Relaxed structures: Nb3W4Mo

Hydrostatic pressure was applied to Nb3W4Mo. The atoms and the lattice relaxed at each pressure.

Nb3W4Mo (I4/mmm), relaxed in r2SCAN (VASP):
{"group": "I4/mmm", "cell": {"a": 4.536, "c": 25.736}, "sites": [["Mo", "4e", 0, 0, 0.1881], ["Nb", "4e", 0, 0, 0.0631], ["Nb", "4e", 0, 0, 0.3121], ["Nb", "4e", 0, 0, 0.4371], ["W", "4c", 0, 0.5, 0], ["W", "4d", 0, 0.5, 0.25], ["W", "8g", 0, 0.5, 0.1267]]}

Nb3W4Mo (I4/mmm), relaxed in PBEsol (Quantum ESPRESSO):
{"group": "I4/mmm", "cell": {"a": 4.502, "c": 25.538}, "sites": [["Mo", "4e", 0, 0, 0.1881], ["Nb", "4e", 0, 0, 0.0631], ["Nb", "4e", 0, 0, 0.312], ["Nb", "4e", 0, 0, 0.4372], ["W", "4c", 0, 0.5, 0], ["W", "4d", 0, 0.5, 0.25], ["W", "8g", 0, 0.5, 0.1266]]}

Nb3W4Mo (I4/mmm), relaxed in SOGGA (VASP):
{"group": "I4/mmm", "cell": {"a": 4.496, "c": 25.503}, "sites": [["Mo", "4e", 0, 0, 0.1881], ["Nb", "4e", 0, 0, 0.0631], ["Nb", "4e", 0, 0, 0.312], ["Nb", "4e", 0, 0, 0.4372], ["W", "4c", 0, 0.5, 0], ["W", "4d", 0, 0.5, 0.25], ["W", "8g", 0, 0.5, 0.1265]]}

Nb3W4Mo (I4/mmm), at 2.5 GPa, relaxed in r2SCAN (VASP):
{"group": "I4/mmm", "cell": {"a": 4.522, "c": 25.653}, "sites": [["Mo", "4e", 0, 0, 0.1881], ["Nb", "4e", 0, 0, 0.0631], ["Nb", "4e", 0, 0, 0.3121], ["Nb", "4e", 0, 0, 0.4372], ["W", "4c", 0, 0.5, 0], ["W", "4d", 0, 0.5, 0.25], ["W", "8g", 0, 0.5, 0.1266]]}

Nb3W4Mo (I4/mmm), at 2.5 GPa, relaxed in PBEsol (Quantum ESPRESSO):
{"group": "I4/mmm", "cell": {"a": 4.489, "c": 25.458}, "sites": [["Mo", "4e", 0, 0, 0.1881], ["Nb", "4e", 0, 0, 0.0631], ["Nb", "4e", 0, 0, 0.3121], ["Nb", "4e", 0, 0, 0.4372], ["W", "4c", 0, 0.5, 0], ["W", "4d", 0, 0.5, 0.25], ["W", "8g", 0, 0.5, 0.1265]]}

Nb3W4Mo (I4/mmm), at 2.5 GPa, relaxed in SOGGA (VASP):
{"group": "I4/mmm", "cell": {"a": 4.482, "c": 25.424}, "sites": [["Mo", "4e", 0, 0, 0.1881], ["Nb", "4e", 0, 0, 0.0631], ["Nb", "4e", 0, 0, 0.3121], ["Nb", "4e", 0, 0, 0.4372], ["W", "4c", 0, 0.5, 0], ["W", "4d", 0, 0.5, 0.25], ["W", "8g", 0, 0.5, 0.1265]]}

Nb3W4Mo (I4/mmm), at 5 GPa, relaxed in r2SCAN (VASP):
{"group": "I4/mmm", "cell": {"a": 4.508, "c": 25.574}, "sites": [["Mo", "4e", 0, 0, 0.1881], ["Nb", "4e", 0, 0, 0.0631], ["Nb", "4e", 0, 0, 0.3121], ["Nb", "4e", 0, 0, 0.4372], ["W", "4c", 0, 0.5, 0], ["W", "4d", 0, 0.5, 0.25], ["W", "8g", 0, 0.5, 0.1266]]}

Nb3W4Mo (I4/mmm), at 5 GPa, relaxed in PBEsol (Quantum ESPRESSO):
{"group": "I4/mmm", "cell": {"a": 4.476, "c": 25.38}, "sites": [["Mo", "4e", 0, 0, 0.1881], ["Nb", "4e", 0, 0, 0.0631], ["Nb", "4e", 0, 0, 0.3121], ["Nb", "4e", 0, 0, 0.4372], ["W", "4c", 0, 0.5, 0], ["W", "4d", 0, 0.5, 0.25], ["W", "8g", 0, 0.5, 0.1265]]}

Nb3W4Mo (I4/mmm), at 5 GPa, relaxed in SOGGA (VASP):
{"group": "I4/mmm", "cell": {"a": 4.469, "c": 25.349}, "sites": [["Mo", "4e", 0, 0, 0.1881], ["Nb", "4e", 0, 0, 0.0631], ["Nb", "4e", 0, 0, 0.3121], ["Nb", "4e", 0, 0, 0.4372], ["W", "4c", 0, 0.5, 0], ["W", "4d", 0, 0.5, 0.25], ["W", "8g", 0, 0.5, 0.1265]]}

Nb3W4Mo (I4/mmm), at 10 GPa, relaxed in r2SCAN (VASP):
{"group": "I4/mmm", "cell": {"a": 4.482, "c": 25.423}, "sites": [["Mo", "4e", 0, 0, 0.1881], ["Nb", "4e", 0, 0, 0.0631], ["Nb", "4e", 0, 0, 0.3121], ["Nb", "4e", 0, 0, 0.4372], ["W", "4c", 0, 0.5, 0], ["W", "4d", 0, 0.5, 0.25], ["W", "8g", 0, 0.5, 0.1265]]}

Nb3W4Mo (I4/mmm), at 10 GPa, relaxed in PBEsol (Quantum ESPRESSO):
{"group": "I4/mmm", "cell": {"a": 4.451, "c": 25.234}, "sites": [["Mo", "4e", 0, 0, 0.188], ["Nb", "4e", 0, 0, 0.0631], ["Nb", "4e", 0, 0, 0.3121], ["Nb", "4e", 0, 0, 0.4372], ["W", "4c", 0, 0.5, 0], ["W", "4d", 0, 0.5, 0.25], ["W", "8g", 0, 0.5, 0.1264]]}

Nb3W4Mo (I4/mmm), at 10 GPa, relaxed in SOGGA (VASP):
{"group": "I4/mmm", "cell": {"a": 4.445, "c": 25.206}, "sites": [["Mo", "4e", 0, 0, 0.188], ["Nb", "4e", 0, 0, 0.0631], ["Nb", "4e", 0, 0, 0.3121], ["Nb", "4e", 0, 0, 0.4372], ["W", "4c", 0, 0.5, 0], ["W", "4d", 0, 0.5, 0.25], ["W", "8g", 0, 0.5, 0.1264]]}
